ZnThN2 (Pmmn)

This crystal was built from MgThN2 (Pmmn) by replacing Mg by Zn.

How was it computed?
HSE06: hybrid DFT (our DFT code), gave the structure
r2SCAN: meta-GGA DFT (our DFT code), relaxed for itself
rVV10+SOC: plane-wave DFT (our DFT code), relaxed for itself
PET-OMat-S+D3(BJ): machine-learned potential, relaxed for itself

Computing times, on virtual CPUs of a shared AMD EPYC server
Method | k-points | One run
HSE06 (our DFT code) | 7×6×4 | 72 s on 2 CPUs
HSE06 (VASP) | 4×4×2 | not given
r2SCAN (our DFT code) | 7×6×4 | 56 s on 1 CPU
rVV10+SOC (our DFT code) | 7×6×4 | 58 s on 1 CPU
revTPSS (VASP) | 7×6×4 | not given
TASK (VASP) | 7×6×4 | not given
RS-DDH (VASP) | 4×4×2 | not given
PET-OMat-S+D3(BJ) | n/a | under 1 s on 1 CPU
One run is the wall time to compute the 8-atom cell from scratch, at fixed geometry with those k-points, plus any analysis of its bands, orbitals and charges, which differs between methods. One run of RS-DDH (VASP) leaves out the run for its permittivity. Semilocal runs correct the energies, forces and stresses of HSE06 (VASP) for a coarse k-mesh, and a single run's time leaves them out.

Where are the atoms?
The crystal is orthorhombic (Pmmn). Its primitive cell in extended XYZ format, in Å:
8
Lattice="3.6791 0 0 0 4.1963 0 0 0 8.0234" pbc="T T T"
N 0 2.098 0.89
N 1.84 0 7.133
N 0 2.098 4.305
N 1.84 0 3.718
Zn 0 0 0.308
Zn 1.84 2.098 7.715
Th 0 0 5.206
Th 1.84 2.098 2.817

Th has 6 N at 2.28 to 2.66 Å; Zn has 4 N at 2.18 to 2.20 Å.

What is known of its stability?
At 0 K, PBEsol in the program VASP finds no imaginary vibration at the zone centre.

What does the calculation predict?
Property | HSE06 | r2SCAN | rVV10+SOC | PET-OMat-S+D3(BJ)
Band gap (eV) | 1.39 | 0.82 | 0.31 | n/a
Formation energy (eV/atom) | −0.915 | −1.033 | −0.935 | −0.966
Volume per atom (Å³) | 15.48 | 15.48 | 15.92 | 15.33
Bulk modulus (GPa) | n/a | n/a | 100 | 105
Harmonic-mean electron mass (m_e) | n/a | 0.260 | 0.221 | n/a
Harmonic-mean hole mass (m_e) | n/a | 1.49 | 1.46 | n/a
Shear modulus (GPa) | n/a | n/a | 43 | 45
Debye temperature from elasticity (K) | n/a | n/a | 298 | 302

In HSE06 the gap is direct; the valence edge is mainly N p.